Relaxed structures: BiSb3Se3Te3

One point defect at a time was put into BiSb3Se3Te3: Se vacancy (next to 3 Sb); Sb vacancy (site 2 of 3); Sb vacancy (site 3 of 3). The perfect cell has 30 atoms. Its lattice was held, and the atoms relaxed.

BiSb3Se3Te3 (Cm), relaxed in rev-vdW-DF2 (VASP):
{"group": "Cm", "cell": {"a": 7.294, "b": 4.211, "c": 19.858, "beta": 97.03}, "sites": [["Bi", "2a", 0.3053, 0.5, 0.4145], ["Sb", "2a", 0.1944, 0.5, 0.0852], ["Sb", "2a", 0.2006, 0, 0.603], ["Sb", "2a", 0.3014, 0, 0.9026], ["Se", "2a", 0.0042, 0.5, 0.512], ["Se", "2a", 0.3927, 0.5, 0.6786], ["Se", "2a", 0.4982, 0.5, 0.9947], ["Te", "2a", 0.1048, 0.5, 0.8134], ["Te", "2a", 0.1072, 0, 0.3212], ["Te", "2a", 0.3913, 0, 0.1749]]}

A neutral Se vacancy (next to 3 Sb) in BiSb3Se3Te3 (Cm), 30-atom cell, relaxed in rev-vdW-DF2 (VASP):
29
Lattice="-6.3165 -3.6468 0 6.3165 -3.6468 0 2.1055 1.2156 19.7085" pbc="T T T"
Sb 2.104 -6.072 1.645
Sb 4.215 -2.436 1.645
Sb 0.014 -2.423 1.659
Te 0.005 -4.865 3.415
Te 4.211 -4.857 3.415
Te 2.112 -1.212 3.445
Te -2.097 -3.642 6.366
Te 2.086 -3.639 6.372
Te -0.002 -0.021 6.372
Bi 2.099 -6.08 8.175
Bi 4.206 -2.436 8.175
Bi -0.001 -2.432 8.281
Se -0.003 -4.891 10.144
Se 4.185 -4.851 10.144
Se 2.127 -1.203 10.137
Sb -2.044 -3.611 11.92
Sb 2.042 -3.612 11.938
Sb -0.002 -0.073 11.938
Se 2.099 -6.073 13.315
Se 4.212 -2.439 13.315
Te -0.003 -4.83 16
Te -2.079 -1.234 16
Te 2.087 -1.226 16.001
Sb 2.102 -3.645 17.749
Sb 0 -0.004 17.749
Sb -2.095 -3.641 17.762
Se 2.101 -6.066 19.588
Se 0 -2.431 19.56
Se 4.22 -2.441 19.588

A neutral Sb vacancy (site 2 of 3) in BiSb3Se3Te3 (Cm), 30-atom cell, spin-polarized, relaxed in rev-vdW-DF2 (VASP):
29
Lattice="-6.3165 -3.6468 0 6.3165 -3.6468 0 2.1055 1.2156 19.7085" pbc="T T T"
Sb 2.092 -6.084 1.839
Sb 4.199 -2.44 1.839
Te -0.009 -4.768 3.38
Te -2.028 -1.27 3.38
Te 2.035 -1.256 3.419
Te -2.096 -3.641 6.213
Te 2.121 -3.643 6.218
Te 6.327 -3.636 6.218
Bi -4.204 -2.428 8.077
Bi 0.016 -2.422 8.072
Bi 4.217 -2.426 8.077
Se 0.004 -4.87 10.029
Se 4.207 -4.855 10.029
Se 2.135 -1.199 10.026
Sb -2.097 -3.642 11.826
Sb 2.108 -3.646 11.845
Sb 0.002 0.002 11.845
Se 2.104 -6.065 13.348
Se 4.222 -2.439 13.348
Se 0.012 -2.424 13.361
Te -0.007 -4.872 16.142
Te 4.199 -4.864 16.142
Te 2.091 -1.224 16.122
Sb 2.091 -3.682 17.934
Sb -2.093 -3.64 17.926
Sb 6.279 -3.642 17.934
Se 2.098 -6.025 19.644
Se -0.062 -2.467 19.635
Se 4.253 -2.464 19.644

A neutral Sb vacancy (site 3 of 3) in BiSb3Se3Te3 (Cm), 30-atom cell, relaxed in rev-vdW-DF2 (VASP):
29
Lattice="-6.3165 -3.6468 0 6.3165 -3.6468 0 2.1055 1.2156 19.7085" pbc="T T T"
Sb -4.198 -2.424 1.689
Sb 0.023 -2.419 1.702
Sb 4.233 -2.417 1.702
Te 0.023 -4.843 3.474
Te -2.076 -1.199 3.498
Te 2.134 -1.205 3.474
Te -0.049 -0.028 6.303
Te -2.117 -3.663 6.352
Te 2.086 -3.649 6.352
Bi -4.216 -2.434 8.241
Bi -0.018 -2.467 8.268
Bi 4.171 -2.428 8.268
Se -0.015 -4.845 10.047
Se -2.176 -1.256 10.047
Se 2.113 -1.237 10.047
Sb -2.126 -3.667 11.962
Sb 2.077 -3.655 11.962
Se -0.032 -2.642 13.366
Se 4.012 -2.353 13.366
Se -4.037 -2.331 13.388
Te -2.052 -1.185 15.942
Te 0.024 -4.891 15.957
Te 2.093 -1.18 15.957
Sb -2.091 -3.642 17.726
Sb 2.117 -3.637 17.726
Sb 0.017 0.01 17.73
Se 0.032 -2.456 19.59
Se -4.157 -2.4 19.585
Se 4.206 -2.391 19.59
